Monoclinic MgFe3O2F6 from first principles

The starting structure is that of LiV3O2F6 (P21/c), with V replaced by Fe, and Li replaced by Mg.

Method
VASP relaxed the atoms and the lattice in PBE+U, with PBE PAW potentials (O, F, Mg, Fe_pv), a 520 eV cutoff, Gaussian smearing of 0.05 eV, U = 5.3 eV on Fe d and 4×5×2 k-points along the computed cell's own vectors. r2SCAN was run once at that geometry, with no U, from the same starting spins. The spins are collinear and spin–orbit coupling is left out, so no moment has an orbital part. An atom's moment is the part within a sphere round it, so the atoms' moments needn't add up to the cell's. In a test, such moments on V to Ni lay typically 0.2 to 0.4 μB from measured ordered moments. In a test, a search of spin orders like the one below ended with antiparallel spins for three in four known antiferromagnets, and with parallel ones for seven in eight ferromagnets.

Computing times, on virtual CPUs of a shared Intel Xeon server
Method | k-points | Work | Runs | Total CPU time
PBE+U (VASP) | 4×5×2 | 1 cell of 24 atoms, relaxed | 6 | 25 h
r2SCAN (VASP) | 4×5×2 | 1 cell of 24 atoms, fixed geometry | 1 | 3.9 h
A total includes any relaxation, mostly from another method's geometry, and further runs for band edges, spin states, other properties or references, whose cells and meshes can differ.

The PBE+U formation energy is against the pure elements, each relaxed by the same method but with no U on Fe. It includes the fitted corrections of Wang et al. (2021) that the Materials Project uses: −0.687 eV for each O, −0.462 eV for each F and −2.256 eV for each Fe. In a test on known compounds, such values lay typically 0.05 eV per atom from measured enthalpies, and over 0.18 in one case of ten. It doesn't show whether the crystal is stable against other compounds.

Structure
The crystal is monoclinic (P21/c). Its 24-atom cell in extended XYZ format, in Å:
24
Lattice="5.6818 0 0.0332 0 4.8115 0 -1.211 0 10.3675" pbc="T T T"
O 2.7 1.531 1.84
O 2.376 3.937 3.377
O 2.095 0.875 7.024
O 1.77 3.28 8.561
F 4.041 3.995 0.829
F 1.065 3.384 0.834
F -0.133 0.995 1.828
F 5.21 3.401 3.389
F 4.012 0.979 4.383
F 1.035 1.59 4.388
F 3.435 3.222 6.013
F 0.459 3.833 6.017
F -0.739 1.41 7.012
F 4.604 3.816 8.572
F 3.406 1.427 9.567
F 0.43 0.816 9.572
Mg 0 0 0
Mg -0.605 2.406 5.184
Fe 2.841 2.406 0.017
Fe 3.765 0.162 2.561
Fe 1.311 2.567 2.656
Fe 2.235 0 5.2
Fe 3.16 2.244 7.744
Fe 0.706 4.65 7.84

Spin moments in μB, in the same order of atoms:
PBE+U: −0.01 0.01 0.01 −0.01 −0.04 0.06 −0.02 0.02 −0.06 0.04 0.04 −0.06 0.02 −0.02 0.06 −0.04 0.00 0.00 3.74 −4.29 4.29 −3.74 4.29 −4.29
r2SCAN: 0.04 −0.04 −0.04 0.04 −0.02 0.09 −0.02 0.02 −0.09 0.02 0.02 −0.09 0.02 −0.02 0.09 −0.02 0.00 0.00 3.87 −4.02 4.02 −3.86 4.02 −4.02

Results
Property | Method and value
Net spin moment of the 24-atom cell | PBE+U gives 0.00 μB, r2SCAN gives 0.00 μB
Formation energy | PBE+U gives −2.647 eV/atom
Volume | PBE+U gives 11.82 Å³ per atom

In PBE+U the state given has antiparallel spins that cancel, and a gap at the computed k-points. Its spins started with sizes of 5 μB on Fe. The crystal was first relaxed from a start with parallel spins, and two other patterns of signs were then tried at that geometry. The lower lay 117 meV per atom of Fe below the first state, so it was relaxed in its turn and is the one given. The first had parallel spins, with a net moment of 28.00 μB for this cell. An order that wasn't tried may lie lower. The relaxation kept the symmetry of the atoms and their starting spins. Any distortions of under 0.02 Å were then averaged out.